Computed properties of SnTaS2Te2 (P3m1)

SnTaS2Te2 was modelled from ZrTaS2Te2 (P3m1; itself made from ZrTaTe4 by substitution) by replacing Zr by Sn.

Method
We optimised the atoms and lattice with plane-wave r2SCAN+D3(BJ) in VASP, keeping the symmetry. For comparison we relaxed it with rev-vdW-DF2 (VASP) and vdW-DF2 (VASP).

Computing times, on virtual CPUs of a shared Intel Xeon server
Method | k-points | One run
r2SCAN+D3(BJ) (VASP) | 11×11×3 | 2.6 min on 1 CPU
rev-vdW-DF2 (VASP) | 11×11×3 | 2.2 min on 1 CPU
vdW-DF2 (VASP) | 11×11×3 | 2.1 min on 1 CPU
One run is the wall time to compute the 6-atom cell from scratch, at fixed geometry with those k-points, plus any analysis of its bands, orbitals and charges, which differs between methods.

The formation energy's elemental references include the S8 molecule. vdW-DF2 is the second nonlocal van der Waals functional, made for molecules. The density of states is a broadened average over interpolated bands, and can be 20% or more from the value at the Fermi level itself. A review of the runs doubts the volume per atom, density of states and formation energy from vdW-DF2 (VASP), as this method may have relaxed the cell to another structure than the given one.

Properties
Method | Formation energy (eV/atom) | Volume per atom (Å³) | Density of states at E_F (states/eV per atom)
r2SCAN+D3(BJ) | −0.475 | 25.37 | 0.59
rev-vdW-DF2 | −0.427 | 24.80 | 0.70
vdW-DF2 | −0.373 | 29.21 | 0.90

It has no band gap in r2SCAN+D3(BJ), and the states at the Fermi level are mainly Ta d and Te p.

Structure
data_SnTaS2Te2
_symmetry_space_group_name_H-M 'P3m1'
_symmetry_Int_Tables_number 156
_cell_length_a 3.703
_cell_length_b 3.703
_cell_length_c 12.82
_cell_angle_alpha 90
_cell_angle_beta 90
_cell_angle_gamma 120
loop_
_atom_site_label
_atom_site_fract_x
_atom_site_fract_y
_atom_site_fract_z
S1 0.3333 0.6667 0.8847
S2 0.3333 0.6667 0.3731
Sn1 0 0 0.4876
Te1 0.6667 0.3333 0.6368
Te2 0.6667 0.3333 0.1304
Ta1 0 0 0.9874